Relaxed structures: AuNiS2

The crystal structure of AuNiS2 was changed from C2/c to P2/c or P63/mmc. The composition was held, and the atoms and the lattice relaxed within each structure's symmetry.

AuNiS2 (C2/c), relaxed in r2SCAN (VASP):
{"group": "C2/c", "cell": {"a": 14.332, "b": 3.449, "c": 5.846, "beta": 108.27}, "sites": [["Au", "4a", 0, 0, 0], ["Ni", "4d", 0.25, 0.25, 0.5], ["S", "8f", 0.1627, 0.2142, 0.105]]}

AuNiS2 (P2/c), relaxed in r2SCAN (VASP):
{"group": "P2/c", "cell": {"a": 6.817, "b": 3.405, "c": 5.88, "beta": 96.8}, "sites": [["Au", "2b", 0.5, 0.5, 0], ["Ni", "2e", 0, 0.2564, 0.25], ["S", "4g", 0.176, 0.2603, 0.9455]]}

AuNiS2 (P63/mmc), relaxed in PBEsol (VASP):
{"group": "P6_3/mmc", "cell": {"a": 3.342, "c": 13.84}, "sites": [["Au", "2c", "1/3", "2/3", 0.25], ["Ni", "2a", 0, 0, 0], ["S", "4f", "1/3", "2/3", 0.0844]]}
